Ta4CoCuAl4 (Amm2)

Ta4CoCuAl4 was derived from Ti2CoAl2 (Imm2; itself made from Al by substitution) by replacing 50% of the Co by Cu in an ordered pattern, then replacing Ti by Ta.

Our DFT code relaxed the cell in r2SCAN, with our DFT code's soft PAW datasets, plane waves to 500 eV, Gaussian smearing of 0.1 eV. A copy was also relaxed with the hybrid HSE06 (our DFT code) and PBEsol (our DFT code).

Computing times, on virtual CPUs of a shared AMD EPYC server
Method | k-points | One run
r2SCAN (our DFT code) | 7×8×7 | 2.9 min on 2 CPUs
PBEsol (our DFT code) | 7×8×7 | 2.7 min on 1 CPU
mBEEF (VASP) | 7×8×7 | not given
r2SCAN+rVV10 (our DFT code) | 7×8×7 | 75 s on 2 CPUs
HSE06 (our DFT code) | 7×8×7 | 86 s on 16 CPUs
HISS (our DFT code) | 7×8×7 | 1.8 min on 16 CPUs
One run is the wall time to compute the 10-atom cell from scratch, at fixed geometry with those k-points, plus any analysis of its bands, orbitals and charges, which differs between methods.

r2SCAN tends to overstate a metal's moments. HSE06 tends to make a metal's bands too wide and its moments too large, so a GGA is often nearer to measurement. The density of states is a broadened average over interpolated bands, and can be 20% or more from the value at the Fermi level itself. The spins were started parallel, and another order may lie lower.

The crystal is orthorhombic (Amm2). Its primitive cell in fractional coordinates:
a, b, c = 4.019, 4.02, 9.668 Å; α, β, γ = 90°, 102°, 90°
Al 0.9965 0 0.9931
Al 0.4964 0.5 0.9928
Al 0.2147 0 0.4294
Al 0.7147 0.5 0.4293
Ta 0.3879 0 0.7757
Ta 0.8885 0.5 0.7769
Ta 0.1076 0.5 0.2151
Ta 0.6092 0 0.2185
Cu 0.2912 0.5 0.5825
Co 0.7933 0 0.5866

At 0 K, r2SCAN finds no imaginary vibration at the zone centre.

Formation energy (eV/atom): r2SCAN gives −0.265, HSE06 gives −0.299, PBEsol gives −0.232
Spin moment per atom (μB): r2SCAN gives 0.16, HSE06 gives 0.19, PBEsol gives 0.03
Volume per atom (Å³): r2SCAN gives 15.28, HSE06 gives 15.43, PBEsol gives 14.98
Bulk modulus (GPa): PBEsol gives 172
Density of states at E_F (states/eV per atom): r2SCAN gives 0.46, HSE06 gives 0.37, PBEsol gives 0.63
Shear modulus (GPa): PBEsol gives 78

It has no band gap in r2SCAN. It has none in HSE06 or HISS either. The force field EAM has no result, as it relaxes the crystal to another structure.